Relaxed structures: HfTi2Sb

Films of HfTi2Sb with (001) faces were cut to different thicknesses. Each has the bulk's composition, and bare surfaces. Indices refer to the conventional cell of the ordered crystal (Cmcm). The in-plane lattice was held at the bulk's, and all atoms relaxed.

HfTi2Sb (Cmcm), relaxed in PBEsol:
{"group": "Cmcm", "cell": {"a": 3.889, "b": 19.995, "c": 3.903}, "sites": [["Hf", "4c", 0, 0.1991, 0.75], ["Sb", "4c", 0, 0.3443, 0.75], ["Ti", "4c", 0, 0.0518, 0.25], ["Ti", "4c", 0, 0.4477, 0.25]]}

The (001) surface of HfTi2Sb (Cmcm), 3.9 Å film, relaxed in r2SCAN:
8
Lattice="10.2409 -0.0121 0 -0.7521 3.8643 0 0 0 14.9517" pbc="T T F"
Sb 2.745 2.54 5.982
Ti 1.087 0.211 6.416
Ti 8.668 1.687 6.736
Hf 5.658 3.107 6.939
Hf 3.831 0.746 8.013
Ti 0.82 2.165 8.215
Ti 8.402 3.641 8.535
Sb 6.744 1.313 8.97

The (001) surface of HfTi2Sb (Cmcm), 3.9 Å film, relaxed in PBEsol:
8
Lattice="10.1849 0.0015 0 -0.7429 3.8171 0 0 0 14.9517" pbc="T T F"
Sb 2.695 2.505 6.006
Ti 1.022 0.199 6.42
Ti 8.644 1.682 6.739
Hf 5.59 3.069 6.948
Hf 3.852 0.75 8.004
Ti 0.798 2.136 8.213
Ti 8.42 3.62 8.531
Sb 6.747 1.313 8.945

The (001) surface of HfTi2Sb (Cmcm), 5.9 Å film, relaxed in r2SCAN:
12
Lattice="10.2409 -0.0121 0 -0.7521 3.8643 0 0 0 16.9033" pbc="T T F"
Sb 2.828 2.556 6.31
Hf 5.812 3.137 6.502
Ti 1.123 0.219 6.617
Ti 8.706 1.694 6.621
Hf 3.686 0.717 8.452
Sb 6.562 1.277 8.452
Ti 0.64 2.13 8.452
Ti 8.239 3.609 8.452
Ti 1.123 0.219 10.287
Ti 8.706 1.694 10.283
Hf 5.812 3.137 10.401
Sb 2.828 2.556 10.594

The (001) surface of HfTi2Sb (Cmcm), 5.9 Å film, relaxed in PBEsol:
12
Lattice="10.1849 0.0015 0 -0.7429 3.8171 0 0 0 16.9033" pbc="T T F"
Sb 2.762 2.518 6.339
Ti 1.071 0.209 6.621
Ti 8.712 1.696 6.615
Hf 5.624 3.075 6.597
Hf 3.797 0.739 8.452
Sb 6.656 1.296 8.452
Ti 0.708 2.119 8.452
Ti 8.289 3.594 8.452
Ti 1.071 0.209 10.283
Ti 8.712 1.696 10.288
Hf 5.624 3.075 10.307
Sb 2.762 2.518 10.565

The (001) surface of HfTi2Sb (Cmcm), 7.8 Å film, relaxed in r2SCAN:
16
Lattice="10.2409 -0.0121 0 -0.7521 3.8643 0 0 0 18.855" pbc="T T F"
Sb 2.746 2.54 6.159
Ti 1.032 0.201 6.512
Ti 8.622 1.678 6.586
Hf 5.644 3.104 6.698
Hf 3.88 0.755 8.218
Ti 0.632 2.128 8.301
Ti 8.397 3.64 8.499
Sb 6.731 1.31 8.646
Sb 2.758 2.542 10.209
Ti 1.092 0.213 10.356
Ti 8.857 1.724 10.554
Hf 5.609 3.097 10.637
Hf 3.845 0.748 12.157
Ti 0.867 2.174 12.269
Ti 8.457 3.651 12.343
Sb 6.743 1.312 12.696

The (001) surface of HfTi2Sb (Cmcm), 7.8 Å film, relaxed in PBEsol:
16
Lattice="10.1849 0.0015 0 -0.7429 3.8171 0 0 0 18.855" pbc="T T F"
Sb 2.71 2.508 6.187
Ti 0.995 0.194 6.535
Ti 8.589 1.672 6.615
Hf 5.589 3.069 6.731
Hf 3.881 0.755 8.237
Ti 0.64 2.105 8.31
Ti 8.36 3.608 8.509
Sb 6.712 1.306 8.657
Sb 2.73 2.512 10.198
Ti 1.082 0.211 10.346
Ti 8.802 1.713 10.545
Hf 5.561 3.063 10.618
Hf 3.853 0.75 12.124
Ti 0.853 2.147 12.24
Ti 8.447 3.625 12.32
Sb 6.732 1.31 12.668
